Relaxed structures: LaThW2B8

Biaxial strain was applied to LaThW2B8 in the (001) plane. Positive strain is tensile. Indices refer to the conventional cell of the ordered crystal (Amm2). The atoms and the rest of the lattice relaxed, so that the only stress is the imposed one.

LaThW2B8 (Amm2), relaxed in r2SCAN+D3(BJ)-ATM+SOC:
{"group": "Amm2", "cell": {"a": 3.734, "b": 7.54, "c": 9.695}, "sites": [["B", "2b", 0.5, 0, 0.0892], ["B", "2b", 0.5, 0, 0.9096], ["B", "4e", 0.5, 0.1311, 0.5016], ["B", "4e", 0.5, 0.22, 0.8448], ["B", "4e", 0.5, 0.2218, 0.1547], ["La", "2a", 0, 0, 0.3014], ["Th", "2a", 0, 0, 0.6981], ["W", "4d", 0, 0.1677, 0.9998]]}

LaThW2B8 (Amm2), -1.5% biaxial strain in the (001) plane, relaxed in r2SCAN:
{"group": "Amm2", "cell": {"a": 3.691, "b": 7.444, "c": 9.792}, "sites": [["B", "2b", 0.5, 0, 0.0884], ["B", "2b", 0.5, 0, 0.9103], ["B", "4e", 0.5, 0.1279, 0.5018], ["B", "4e", 0.5, 0.2207, 0.8457], ["B", "4e", 0.5, 0.2225, 0.1537], ["La", "2a", 0, 0, 0.3], ["Th", "2a", 0, 0, 0.6993], ["W", "4d", 0, 0.169, 0.9998]]}

LaThW2B8 (Amm2), -1.5% biaxial strain in the (001) plane, relaxed in PBEsol:
{"group": "Amm2", "cell": {"a": 3.652, "b": 7.403, "c": 9.731}, "sites": [["B", "2b", 0.5, 0, 0.0888], ["B", "2b", 0.5, 0, 0.9099], ["B", "4e", 0.5, 0.1269, 0.5017], ["B", "4e", 0.5, 0.2217, 0.845], ["B", "4e", 0.5, 0.2234, 0.1543], ["La", "2a", 0, 0, 0.3002], ["Th", "2a", 0, 0, 0.6992], ["W", "4d", 0, 0.17, 0.9998]]}

LaThW2B8 (Amm2), -1.5% biaxial strain in the (001) plane, relaxed in r2SCAN+D3(BJ)-ATM+SOC:
{"group": "Amm2", "cell": {"a": 3.678, "b": 7.427, "c": 9.767}, "sites": [["B", "2b", 0.5, 0, 0.0885], ["B", "2b", 0.5, 0, 0.9101], ["B", "4e", 0.5, 0.1276, 0.5018], ["B", "4e", 0.5, 0.2209, 0.8455], ["B", "4e", 0.5, 0.2226, 0.1539], ["La", "2a", 0, 0, 0.3], ["Th", "2a", 0, 0, 0.6994], ["W", "4d", 0, 0.1693, 0.9998]]}

LaThW2B8 (Amm2), -0.75% biaxial strain in the (001) plane, relaxed in r2SCAN:
{"group": "Amm2", "cell": {"a": 3.719, "b": 7.501, "c": 9.755}, "sites": [["B", "2b", 0.5, 0, 0.0887], ["B", "2b", 0.5, 0, 0.91], ["B", "4e", 0.5, 0.1296, 0.5017], ["B", "4e", 0.5, 0.2203, 0.8453], ["B", "4e", 0.5, 0.2222, 0.1541], ["La", "2a", 0, 0, 0.3007], ["Th", "2a", 0, 0, 0.6987], ["W", "4d", 0, 0.1681, 0.9998]]}

LaThW2B8 (Amm2), -0.75% biaxial strain in the (001) plane, relaxed in PBEsol:
{"group": "Amm2", "cell": {"a": 3.68, "b": 7.459, "c": 9.695}, "sites": [["B", "2b", 0.5, 0, 0.0892], ["B", "2b", 0.5, 0, 0.9097], ["B", "4e", 0.5, 0.1282, 0.5016], ["B", "4e", 0.5, 0.2212, 0.8447], ["B", "4e", 0.5, 0.223, 0.1546], ["La", "2a", 0, 0, 0.3009], ["Th", "2a", 0, 0, 0.6986], ["W", "4d", 0, 0.1692, 0.9999]]}

LaThW2B8 (Amm2), -0.75% biaxial strain in the (001) plane, relaxed in r2SCAN+D3(BJ)-ATM+SOC:
{"group": "Amm2", "cell": {"a": 3.706, "b": 7.484, "c": 9.731}, "sites": [["B", "2b", 0.5, 0, 0.0889], ["B", "2b", 0.5, 0, 0.9099], ["B", "4e", 0.5, 0.1292, 0.5017], ["B", "4e", 0.5, 0.2204, 0.8451], ["B", "4e", 0.5, 0.2223, 0.1543], ["La", "2a", 0, 0, 0.3007], ["Th", "2a", 0, 0, 0.6987], ["W", "4d", 0, 0.1685, 0.9998]]}

LaThW2B8 (Amm2), +0.75% biaxial strain in the (001) plane, relaxed in r2SCAN:
{"group": "Amm2", "cell": {"a": 3.775, "b": 7.614, "c": 9.683}, "sites": [["B", "2b", 0.5, 0, 0.0894], ["B", "2b", 0.5, 0, 0.9094], ["B", "4e", 0.5, 0.1341, 0.5016], ["B", "4e", 0.5, 0.2192, 0.8446], ["B", "4e", 0.5, 0.2211, 0.1549], ["La", "2a", 0, 0, 0.3021], ["Th", "2a", 0, 0, 0.6973], ["W", "4d", 0, 0.1665, 0.9997]]}

LaThW2B8 (Amm2), +0.75% biaxial strain in the (001) plane, relaxed in PBEsol:
{"group": "Amm2", "cell": {"a": 3.735, "b": 7.572, "c": 9.625}, "sites": [["B", "2b", 0.5, 0, 0.0898], ["B", "2b", 0.5, 0, 0.9092], ["B", "4e", 0.5, 0.1317, 0.5014], ["B", "4e", 0.5, 0.2202, 0.8442], ["B", "4e", 0.5, 0.2222, 0.1552], ["La", "2a", 0, 0, 0.3022], ["Th", "2a", 0, 0, 0.6973], ["W", "4d", 0, 0.1676, 0.9998]]}

LaThW2B8 (Amm2), +0.75% biaxial strain in the (001) plane, relaxed in r2SCAN+D3(BJ)-ATM+SOC:
{"group": "Amm2", "cell": {"a": 3.762, "b": 7.597, "c": 9.659}, "sites": [["B", "2b", 0.5, 0, 0.0895], ["B", "2b", 0.5, 0, 0.9093], ["B", "4e", 0.5, 0.1336, 0.5016], ["B", "4e", 0.5, 0.2194, 0.8445], ["B", "4e", 0.5, 0.2213, 0.1551], ["La", "2a", 0, 0, 0.3021], ["Th", "2a", 0, 0, 0.6974], ["W", "4d", 0, 0.1669, 0.9997]]}

LaThW2B8 (Amm2), +1.5% biaxial strain in the (001) plane, relaxed in r2SCAN:
{"group": "Amm2", "cell": {"a": 3.803, "b": 7.671, "c": 9.646}, "sites": [["B", "2b", 0.5, 0, 0.0898], ["B", "2b", 0.5, 0, 0.9091], ["B", "4e", 0.5, 0.1374, 0.5015], ["B", "4e", 0.5, 0.2185, 0.8442], ["B", "4e", 0.5, 0.2204, 0.1554], ["La", "2a", 0, 0, 0.3029], ["Th", "2a", 0, 0, 0.6966], ["W", "4d", 0, 0.1657, 0.9997]]}

LaThW2B8 (Amm2), +1.5% biaxial strain in the (001) plane, relaxed in PBEsol:
{"group": "Amm2", "cell": {"a": 3.763, "b": 7.628, "c": 9.591}, "sites": [["B", "2b", 0.5, 0, 0.0902], ["B", "2b", 0.5, 0, 0.9089], ["B", "4e", 0.5, 0.1341, 0.5014], ["B", "4e", 0.5, 0.2196, 0.844], ["B", "4e", 0.5, 0.2216, 0.1555], ["La", "2a", 0, 0, 0.3029], ["Th", "2a", 0, 0, 0.6966], ["W", "4d", 0, 0.1668, 0.9998]]}

LaThW2B8 (Amm2), +1.5% biaxial strain in the (001) plane, relaxed in r2SCAN+D3(BJ)-ATM+SOC:
{"group": "Amm2", "cell": {"a": 3.79, "b": 7.653, "c": 9.624}, "sites": [["B", "2b", 0.5, 0, 0.0899], ["B", "2b", 0.5, 0, 0.909], ["B", "4e", 0.5, 0.1366, 0.5015], ["B", "4e", 0.5, 0.2188, 0.8441], ["B", "4e", 0.5, 0.2206, 0.1555], ["La", "2a", 0, 0, 0.3029], ["Th", "2a", 0, 0, 0.6966], ["W", "4d", 0, 0.1661, 0.9997]]}

LaThW2B8 (Amm2), +1.5% biaxial strain in the (001) plane, other dimensions held, relaxed in r2SCAN:
{"group": "Amm2", "cell": {"a": 3.803, "b": 7.671, "c": 9.718}, "sites": [["B", "2b", 0.5, 0, 0.0894], ["B", "2b", 0.5, 0, 0.9094], ["B", "4e", 0.5, 0.1364, 0.5016], ["B", "4e", 0.5, 0.2186, 0.8447], ["B", "4e", 0.5, 0.2206, 0.1548], ["La", "2a", 0, 0, 0.3024], ["Th", "2a", 0, 0, 0.6971], ["W", "4d", 0, 0.1657, 0.9997]]}

LaThW2B8 (Amm2), +1.5% biaxial strain in the (001) plane, other dimensions held, relaxed in PBEsol:
{"group": "Amm2", "cell": {"a": 3.763, "b": 7.628, "c": 9.66}, "sites": [["B", "2b", 0.5, 0, 0.0898], ["B", "2b", 0.5, 0, 0.9092], ["B", "4e", 0.5, 0.1334, 0.5015], ["B", "4e", 0.5, 0.2196, 0.8443], ["B", "4e", 0.5, 0.2218, 0.1551], ["La", "2a", 0, 0, 0.3025], ["Th", "2a", 0, 0, 0.6971], ["W", "4d", 0, 0.1669, 0.9998]]}

LaThW2B8 (Amm2), +1.5% biaxial strain in the (001) plane, other dimensions held, relaxed in r2SCAN+D3(BJ)-ATM+SOC:
{"group": "Amm2", "cell": {"a": 3.79, "b": 7.653, "c": 9.695}, "sites": [["B", "2b", 0.5, 0, 0.0895], ["B", "2b", 0.5, 0, 0.9093], ["B", "4e", 0.5, 0.1357, 0.5016], ["B", "4e", 0.5, 0.2189, 0.8446], ["B", "4e", 0.5, 0.2207, 0.155], ["La", "2a", 0, 0, 0.3024], ["Th", "2a", 0, 0, 0.6971], ["W", "4d", 0, 0.1661, 0.9997]]}
